Relaxed structures: GaNbSi2

Films of GaNbSi2 with (001) faces were cut to different thicknesses. Each has the bulk's composition, and bare surfaces. Indices refer to the conventional cell of the ordered crystal (P21). The in-plane lattice was held at the bulk's, and all atoms relaxed.

The (001) surface of GaNbSi2 (P21), 5.0 Å film, relaxed in PBEsol (GPAW):
8
Lattice="5.0834 0 0 0 4.7451 0 0 0 16.5419" pbc="T T F"
Ga 1.855 1.072 6.512
Si 4.408 1.188 6.811
Si 0.684 3.246 7.391
Nb 3.22 3.626 7.415
Nb 0.678 0.605 9.127
Si 3.225 0.985 9.151
Si 1.867 3.043 9.731
Ga 4.397 3.159 10.03

The (001) surface of GaNbSi2 (P21), 10.0 Å film, relaxed in PBEsol (GPAW):
16
Lattice="5.0834 0 0 0 4.7451 0 0 0 21.5267" pbc="T T F"
Ga 1.41 0.065 6.144
Si 4.331 1.256 6.599
Nb 3.318 3.626 7.604
Si 0.857 2.66 7.789
Si 2.847 1.245 8.555
Nb 0.489 0.285 9.02
Si 2.39 3.7 10.036
Ga 4.693 2.571 10.141
Ga 2.152 1.147 11.386
Si 4.932 0.018 11.491
Nb 3.03 3.432 12.507
Si 0.305 2.473 12.971
Si 3.398 1.058 13.738
Nb 0.776 0.092 13.923
Si 1.789 2.462 14.928
Ga 3.952 3.652 15.383

The (001) surface of GaNbSi2 (P21), 15.0 Å film, relaxed in PBEsol (GPAW):
24
Lattice="5.0834 0 0 0 4.7451 0 0 0 26.5114" pbc="T T F"
Ga 1.843 0.83 6.433
Si 4.418 0.937 6.723
Si 0.634 3.007 7.382
Nb 3.167 3.376 7.61
Si 3.169 0.883 8.918
Nb 0.637 0.469 9.115
Si 1.916 2.983 10.003
Ga 4.482 2.969 10.064
Ga 1.942 0.558 11.483
Si 4.468 0.554 11.545
Nb 3.184 3.096 12.492
Si 0.64 2.598 12.644
Si 3.182 0.606 13.867
Nb 0.642 0.108 14.02
Ga 4.484 2.646 15.028
Si 1.927 2.65 14.967
Ga 1.94 0.235 16.447
Si 4.458 0.221 16.508
Nb 3.179 2.735 17.397
Si 0.627 2.321 17.593
Nb 0.626 4.573 18.901
Si 3.175 0.197 19.129
Si 1.876 2.267 19.788
Ga 4.385 2.374 20.078
